Relaxed structures: NbN

Shear strain was applied to NbN between [1-100] and [11-20]. The strain is the decrease of the right angle between them, in hundredths of a radian. Only the atoms relaxed in the strained cells.

NbN (P-6m2), relaxed in WC (Quantum ESPRESSO):
{"group": "P-6m2", "cell": {"a": 2.941, "c": 2.863}, "sites": [["N", "1a", 0, 0, 0], ["Nb", "1d", "1/3", "2/3", 0.5]]}

NbN (P-6m2), +1.2% shear strain between [1-100] and [11-20], relaxed in PBEsol (VASP):
{"group": "Pm", "cell": {"a": 2.919, "b": 2.855, "c": 2.934, "beta": 119.48}, "sites": [["N", "1a", 0.3333, 0, 0.6672], ["Nb", "1b", 0.6667, 0.5, 0.3328]]}

NbN (P-6m2), +1.2% shear strain between [1-100] and [11-20], relaxed in WC (Quantum ESPRESSO):
{"group": "Pm", "cell": {"a": 2.926, "b": 2.863, "c": 2.941, "beta": 119.48}, "sites": [["N", "1a", 0.3333, 0, 0.6672], ["Nb", "1b", 0.6667, 0.5, 0.3328]]}

NbN (P-6m2), +2.4% shear strain between [1-100] and [11-20], relaxed in PBEsol (VASP):
{"group": "Pm", "cell": {"a": 2.903, "b": 2.855, "c": 2.934, "beta": 118.97}, "sites": [["N", "1a", 0.3332, 0, 0.6677], ["Nb", "1b", 0.6668, 0.5, 0.3323]]}

NbN (P-6m2), +2.4% shear strain between [1-100] and [11-20], relaxed in WC (Quantum ESPRESSO):
{"group": "Pm", "cell": {"a": 2.91, "b": 2.863, "c": 2.941, "beta": 118.97}, "sites": [["N", "1a", 0.3332, 0, 0.6677], ["Nb", "1b", 0.6668, 0.5, 0.3323]]}

NbN (P-6m2), +3.6% shear strain between [1-100] and [11-20], relaxed in PBEsol (VASP):
{"group": "Pm", "cell": {"a": 2.888, "b": 2.855, "c": 2.934, "beta": 118.44}, "sites": [["N", "1a", 0.3331, 0, 0.6681], ["Nb", "1b", 0.6669, 0.5, 0.3319]]}

NbN (P-6m2), +3.6% shear strain between [1-100] and [11-20], relaxed in WC (Quantum ESPRESSO):
{"group": "Pm", "cell": {"a": 2.895, "b": 2.863, "c": 2.941, "beta": 118.44}, "sites": [["N", "1a", 0.3331, 0, 0.6681], ["Nb", "1b", 0.6669, 0.5, 0.3319]]}

NbN (P-6m2), +3.6% shear strain between [1-100] and [11-20], relaxed in r2SCAN (VASP):
{"group": "Pm", "cell": {"a": 2.907, "b": 2.877, "c": 2.953, "beta": 118.44}, "sites": [["N", "1a", 0.3331, 0, 0.6676], ["Nb", "1b", 0.6669, 0.5, 0.3324]]}

NbN (P-6m2), +3.6% shear strain between [1-100] and [11-20], relaxed in optB88-vdW (SIESTA):
{"group": "Pm", "cell": {"a": 2.922, "b": 2.892, "c": 2.968, "beta": 118.44}, "sites": [["N", "1a", 0.3332, 0, 0.6682], ["Nb", "1b", 0.6668, 0.5, 0.3318]]}
